Crystal record: Co2Pd3GeSb (Fd-3m)

The starting structure is that of Pd5SbAs (Fd-3m), with the Pd on one of its sites replaced by Co, and As replaced by Ge.

Method
VASP relaxed the atoms and the lattice in PBE, with PBE PAW potentials (Co, Ge_d, Pd, Sb), a 520 eV cutoff, Gaussian smearing of 0.1 eV and 4×4×4 k-points along the computed cell's own vectors. The spins are collinear and spin–orbit coupling is left out, so no moment has an orbital part. An atom's moment is the part within a sphere round it, so the atoms' moments needn't add up to the cell's. In a test, such moments on V to Ni lay typically 0.2 to 0.4 μB from measured ordered moments. In a test, a search of spin orders like the one below ended with antiparallel spins for three in four known antiferromagnets, and with parallel ones for seven in eight ferromagnets.

Computing times, on virtual CPUs of a shared server
Method | k-points | Work | Runs | Total CPU time
PBE (VASP) | 4×4×4 | 1 cell of 28 atoms, relaxed | 5 | 4.9 h
A total includes any relaxation, mostly from another method's geometry, and further runs for band edges, spin states, other properties or references, whose cells and meshes can differ.

The PBE formation energy is against the pure elements, each relaxed by the same method, and has no fitted corrections. In a test on known compounds, such values lay typically 0.05 eV per atom from measured enthalpies, and over 0.18 in one case of ten. It doesn't show whether the crystal is stable against other compounds.

Results
Net spin moment of the 28-atom cell: PBE gives 0.00 μB
Formation energy: PBE gives −0.076 eV/atom
Volume: PBE gives 15.98 Å³ per atom

In PBE the state given has antiparallel spins that cancel, and no gap or one of under 0.1 eV. Its spins started with sizes of 2.5 μB on Co. The crystal was first relaxed from a start with parallel spins, and two other patterns of signs were then tried at that geometry. The lower lay 21 meV per atom of Co below the first state, so it was relaxed in its turn and is the one given. The first had parallel spins, with a net moment of 8.94 μB for this cell. An order that wasn't tried may lie lower. The relaxation kept the symmetry of the atoms and their starting spins. Any distortions of under 0.02 Å were then averaged out.

Structure
The crystal is cubic (Fd-3m). Its 28-atom cell in JSON:
{"lattice_angstrom": [[0.0, 6.0708, 6.0708], [6.0708, 0.0, 6.0708], [6.0708, 6.0708, 0.0]], "species": ["Co", "Co", "Co", "Co", "Co", "Co", "Co", "Co", "Ge", "Ge", "Ge", "Ge", "Pd", "Pd", "Pd", "Pd", "Pd", "Pd", "Pd", "Pd", "Pd", "Pd", "Pd", "Pd", "Sb", "Sb", "Sb", "Sb"], "fractional": [[0.3264, 0.3264, 0.3264], [0.2291, 0.9236, 0.9236], [0.9236, 0.2291, 0.9236], [0.9236, 0.9236, 0.2291], [0.3264, 0.0209, 0.3264], [0.3264, 0.3264, 0.0209], [0.0209, 0.3264, 0.3264], [0.9236, 0.9236, 0.9236], [0.625, 0.625, 0.625], [0.125, 0.625, 0.625], [0.625, 0.125, 0.625], [0.625, 0.625, 0.125], [0.2807, 0.7193, 0.2807], [0.5307, 0.9693, 0.9693], [0.9693, 0.5307, 0.5307], [0.5307, 0.9693, 0.5307], [0.9693, 0.9693, 0.5307], [0.5307, 0.5307, 0.9693], [0.2807, 0.2807, 0.7193], [0.7193, 0.2807, 0.2807], [0.2807, 0.7193, 0.7193], [0.7193, 0.7193, 0.2807], [0.9693, 0.5307, 0.9693], [0.7193, 0.2807, 0.7193], [0.125, 0.125, 0.125], [0.625, 0.125, 0.125], [0.125, 0.625, 0.125], [0.125, 0.125, 0.625]]}

Spin moments in μB, in the same order of atoms:
PBE: 1.21 −1.21 −1.21 −1.21 1.21 1.21 1.21 −1.21 0.00 0.00 0.00 0.00 0.00 0.00 0.00 0.00 0.00 0.00 0.00 0.00 0.00 0.00 0.00 0.00 0.00 0.00 0.00 0.00